Crystal record: ZrGeO4 (C2/m)

ZrGeO4 was built from ZrTiO4 (C2/m; itself made from TiO2 by substitution) by replacing Ti by Ge.

Structure relaxed by PBEsol in a DFT program. Also run on that structure: the hybrid HSE06. Relaxed separately: the machine-learned potential MACE-MPA-0.

Computing times, on virtual CPUs of a shared Intel Xeon (Granite Rapids) server
Method | k-points | One run
PBEsol | 8×8×4 | 1.7 min on 1 CPU
r2SCAN | 8×8×4 | 76 s on 1 CPU
HSE06 | 5×5×2 | 4.2 min on 2 CPUs
MACE-MPA-0 | n/a | under 1 s on 1 CPU
One run is the wall time to compute the 12-atom cell from scratch, at fixed geometry with those k-points, plus any analysis of its bands, orbitals and charges, which differs between methods.

The HSE06 k-mesh misses a band edge, which was reached by a step of 0.09 eV along the PBEsol bands.

Property | PBEsol | HSE06 | MACE-MPA-0
Band gap (eV) | 3.65 | 5.50 | n/a
Formation energy (eV/atom) | −2.523 | n/a | −2.593
Volume per atom (Å³) | 12.95 | n/a | 13.46
Bulk modulus (GPa) | 141 | n/a | 128
Harmonic-mean electron mass (m_e) | 0.581 | n/a | n/a
Shear modulus (GPa) | 29 | n/a | 25

In PBEsol the gap is indirect; the valence edge is mainly O p; the conduction edge is mainly Ge s and O s. The force field rigid-ion Morse disagrees on the shear modulus, giving 60 GPa.

A sample of this composition has been made, with a cell that fits I41/amd (Hirano et al., 2002).

At 0 K, PBEsol finds no imaginary vibration at the zone centre, though MACE-MPA-0 finds a vibration that is very soft or unstable.

data_ZrGeO4
_symmetry_space_group_name_H-M 'C2/m'
_symmetry_Int_Tables_number 12
_cell_length_a 12.104
_cell_length_b 3.863
_cell_length_c 7.154
_cell_angle_alpha 90
_cell_angle_beta 111.69
_cell_angle_gamma 90
loop_
_atom_site_label
_atom_site_fract_x
_atom_site_fract_y
_atom_site_fract_z
O1 0.3142 0 0.5315
O2 0.1011 0 0.648
O3 0.3191 0 0.0017
O4 0.0653 0 0.188
Ge1 0.1521 0 0.4513
Zr1 0.8724 0 0.0669